Relaxed structures: La4PtNi2Pd

In La4PtNi2Pd, every Ni atom was replaced by Cu or Zn. Each began in the structure of La4PtNi2Pd, and the atoms and the lattice relaxed within its symmetry.

La4PtNi2Pd (Pmm2), relaxed in r2SCAN+rVV10:
{"group": "Pmm2", "cell": {"a": 3.923, "b": 4.445, "c": 10.906}, "sites": [["La", "1a", 0, 0, 0.9974], ["La", "1b", 0, 0.5, 0.2681], ["La", "1c", 0.5, 0, 0.4981], ["La", "1d", 0.5, 0.5, 0.7712], ["Ni", "1a", 0, 0, 0.7172], ["Ni", "1c", 0.5, 0, 0.2206], ["Pd", "1b", 0, 0.5, 0.5547], ["Pt", "1d", 0.5, 0.5, 0.0525]]}

La4PtNi2Pd (Pmm2), relaxed in HSE06:
{"group": "Pmm2", "cell": {"a": 3.922, "b": 4.567, "c": 10.903}, "sites": [["La", "1a", 0, 0, 0.9988], ["La", "1b", 0, 0.5, 0.2662], ["La", "1c", 0.5, 0, 0.5001], ["La", "1d", 0.5, 0.5, 0.7718], ["Ni", "1a", 0, 0, 0.717], ["Ni", "1c", 0.5, 0, 0.2189], ["Pd", "1b", 0, 0.5, 0.5549], ["Pt", "1d", 0.5, 0.5, 0.052]]}

La4PtNi2Pd (Pmm2), relaxed in HSE12s:
{"group": "Pmm2", "cell": {"a": 3.926, "b": 4.579, "c": 10.921}, "sites": [["La", "1a", 0, 0, 0.9989], ["La", "1b", 0, 0.5, 0.2658], ["La", "1c", 0.5, 0, 0.5003], ["La", "1d", 0.5, 0.5, 0.7718], ["Ni", "1a", 0, 0, 0.7175], ["Ni", "1c", 0.5, 0, 0.2187], ["Pd", "1b", 0, 0.5, 0.5548], ["Pt", "1d", 0.5, 0.5, 0.0519]]}

La4PtCu2Pd (Pmm2), relaxed in PBEsol:
{"group": "Pmm2", "cell": {"a": 3.95, "b": 4.53, "c": 10.861}, "sites": [["Cu", "1a", 0, 0, 0.7092], ["Cu", "1c", 0.5, 0, 0.2091], ["La", "1a", 0, 0, 0.9977], ["La", "1b", 0, 0.5, 0.2705], ["La", "1c", 0.5, 0, 0.4981], ["La", "1d", 0.5, 0.5, 0.7748], ["Pd", "1b", 0, 0.5, 0.5621], ["Pt", "1d", 0.5, 0.5, 0.0582]]}

La4PtCu2Pd (Pmm2), relaxed in r2SCAN+rVV10:
{"group": "Pmm2", "cell": {"a": 3.974, "b": 4.588, "c": 10.946}, "sites": [["Cu", "1a", 0, 0, 0.7106], ["Cu", "1c", 0.5, 0, 0.2111], ["La", "1a", 0, 0, 0.9989], ["La", "1b", 0, 0.5, 0.2686], ["La", "1c", 0.5, 0, 0.4994], ["La", "1d", 0.5, 0.5, 0.7738], ["Pd", "1b", 0, 0.5, 0.5607], ["Pt", "1d", 0.5, 0.5, 0.0565]]}

La4PtCu2Pd (Pmm2), relaxed in HSE06:
{"group": "Pmm2", "cell": {"a": 4.021, "b": 4.676, "c": 10.979}, "sites": [["Cu", "1a", 0, 0, 0.7085], ["Cu", "1c", 0.5, 0, 0.2081], ["La", "1a", 0, 0, 0.9988], ["La", "1b", 0, 0.5, 0.2666], ["La", "1c", 0.5, 0, 0.5002], ["La", "1d", 0.5, 0.5, 0.7745], ["Pd", "1b", 0, 0.5, 0.5638], ["Pt", "1d", 0.5, 0.5, 0.0592]]}

La4PtCu2Pd (Pmm2), relaxed in HSE12s:
{"group": "Pmm2", "cell": {"a": 4.031, "b": 4.679, "c": 11.053}, "sites": [["Cu", "1a", 0, 0, 0.7083], ["Cu", "1c", 0.5, 0, 0.2072], ["La", "1a", 0, 0, 0.9983], ["La", "1b", 0, 0.5, 0.2663], ["La", "1c", 0.5, 0, 0.4994], ["La", "1d", 0.5, 0.5, 0.7752], ["Pd", "1b", 0, 0.5, 0.5652], ["Pt", "1d", 0.5, 0.5, 0.0598]]}

La4PtZn2Pd (Pmm2), relaxed in PBEsol:
{"group": "Pmm2", "cell": {"a": 3.997, "b": 4.511, "c": 11.22}, "sites": [["La", "1a", 0, 0, 0.9946], ["La", "1b", 0, 0.5, 0.2693], ["La", "1c", 0.5, 0, 0.4944], ["La", "1d", 0.5, 0.5, 0.7759], ["Pd", "1b", 0, 0.5, 0.5684], ["Pt", "1d", 0.5, 0.5, 0.0647], ["Zn", "1a", 0, 0, 0.7059], ["Zn", "1c", 0.5, 0, 0.2063]]}

La4PtZn2Pd (Pmm2), relaxed in r2SCAN+rVV10:
{"group": "Pmm2", "cell": {"a": 4.013, "b": 4.566, "c": 11.365}, "sites": [["La", "1a", 0, 0, 0.9962], ["La", "1b", 0, 0.5, 0.2671], ["La", "1c", 0.5, 0, 0.4964], ["La", "1d", 0.5, 0.5, 0.7742], ["Pd", "1b", 0, 0.5, 0.5677], ["Pt", "1d", 0.5, 0.5, 0.0634], ["Zn", "1a", 0, 0, 0.7075], ["Zn", "1c", 0.5, 0, 0.2074]]}

La4PtZn2Pd (Pmm2), relaxed in HSE06:
{"group": "Pmm2", "cell": {"a": 4.03, "b": 4.649, "c": 11.522}, "sites": [["La", "1a", 0, 0, 0.9972], ["La", "1b", 0, 0.5, 0.2621], ["La", "1c", 0.5, 0, 0.4971], ["La", "1d", 0.5, 0.5, 0.7712], ["Pd", "1b", 0, 0.5, 0.5715], ["Pt", "1d", 0.5, 0.5, 0.066], ["Zn", "1a", 0, 0, 0.7074], ["Zn", "1c", 0.5, 0, 0.2072]]}

La4PtZn2Pd (Pmm2), relaxed in HSE12s:
{"group": "Pmm2", "cell": {"a": 4.06, "b": 4.646, "c": 11.543}, "sites": [["La", "1a", 0, 0, 0.9969], ["La", "1b", 0, 0.5, 0.2624], ["La", "1c", 0.5, 0, 0.4964], ["La", "1d", 0.5, 0.5, 0.7722], ["Pd", "1b", 0, 0.5, 0.5719], ["Pt", "1d", 0.5, 0.5, 0.0666], ["Zn", "1a", 0, 0, 0.7069], ["Zn", "1c", 0.5, 0, 0.2064]]}

La4PtZn2Pd (Pmm2), held on the lattice of La4PtNi2Pd, relaxed in r2SCAN:
{"group": "Pmm2", "cell": {"a": 3.945, "b": 4.468, "c": 10.982}, "sites": [["La", "1a", 0, 0, 0.9933], ["La", "1b", 0, 0.5, 0.2742], ["La", "1c", 0.5, 0, 0.493], ["La", "1d", 0.5, 0.5, 0.778], ["Pd", "1b", 0, 0.5, 0.5645], ["Pt", "1d", 0.5, 0.5, 0.0619], ["Zn", "1a", 0, 0, 0.7071], ["Zn", "1c", 0.5, 0, 0.2078]]}

La4PtZn2Pd (Pmm2), held on the lattice of La4PtNi2Pd, relaxed in PBEsol:
{"group": "Pmm2", "cell": {"a": 3.898, "b": 4.411, "c": 10.79}, "sites": [["La", "1a", 0, 0, 0.9897], ["La", "1b", 0, 0.5, 0.2788], ["La", "1c", 0.5, 0, 0.4891], ["La", "1d", 0.5, 0.5, 0.7817], ["Pd", "1b", 0, 0.5, 0.5665], ["Pt", "1d", 0.5, 0.5, 0.0644], ["Zn", "1a", 0, 0, 0.7044], ["Zn", "1c", 0.5, 0, 0.2053]]}

La4PtZn2Pd (Pmm2), held on the lattice of La4PtNi2Pd, relaxed in r2SCAN+rVV10:
{"group": "Pmm2", "cell": {"a": 3.922, "b": 4.445, "c": 10.909}, "sites": [["La", "1a", 0, 0, 0.9921], ["La", "1b", 0, 0.5, 0.2759], ["La", "1c", 0.5, 0, 0.4917], ["La", "1d", 0.5, 0.5, 0.7792], ["Pd", "1b", 0, 0.5, 0.5648], ["Pt", "1d", 0.5, 0.5, 0.0622], ["Zn", "1a", 0, 0, 0.7065], ["Zn", "1c", 0.5, 0, 0.2072]]}

La4PtZn2Pd (Pmm2), held on the lattice of La4PtNi2Pd, relaxed in HSE06:
{"group": "Pmm2", "cell": {"a": 3.922, "b": 4.566, "c": 10.904}, "sites": [["La", "1a", 0, 0, 0.9938], ["La", "1b", 0, 0.5, 0.2723], ["La", "1c", 0.5, 0, 0.4934], ["La", "1d", 0.5, 0.5, 0.7774], ["Pd", "1b", 0, 0.5, 0.5654], ["Pt", "1d", 0.5, 0.5, 0.0624], ["Zn", "1a", 0, 0, 0.7073], ["Zn", "1c", 0.5, 0, 0.2077]]}

La4PtZn2Pd (Pmm2), held on the lattice of La4PtNi2Pd, relaxed in HSE12s:
{"group": "Pmm2", "cell": {"a": 3.926, "b": 4.579, "c": 10.922}, "sites": [["La", "1a", 0, 0, 0.9927], ["La", "1b", 0, 0.5, 0.2732], ["La", "1c", 0.5, 0, 0.492], ["La", "1d", 0.5, 0.5, 0.7789], ["Pd", "1b", 0, 0.5, 0.5666], ["Pt", "1d", 0.5, 0.5, 0.0636], ["Zn", "1a", 0, 0, 0.7062], ["Zn", "1c", 0.5, 0, 0.2064]]}
